Relaxed structures: MgZnO2

The crystal structure of MgZnO2 was changed from Cmmm (form 1) to P3m1, R-3m or Cmmm (form 2). The composition was held, and the atoms and the lattice relaxed within each structure's symmetry.

MgZnO2 (Cmmm), started as Cmmm (form 1), relaxed in LDA (VASP):
{"group": "Cmmm", "cell": {"a": 7.657, "b": 7.707, "c": 3.246}, "sites": [["Mg", "4j", 0, 0.1823, 0.5], ["O", "4h", 0.1822, 0, 0.5], ["O", "4i", 0, 0.3157, 0], ["Zn", "4g", 0.1809, 0.5, 0]]}
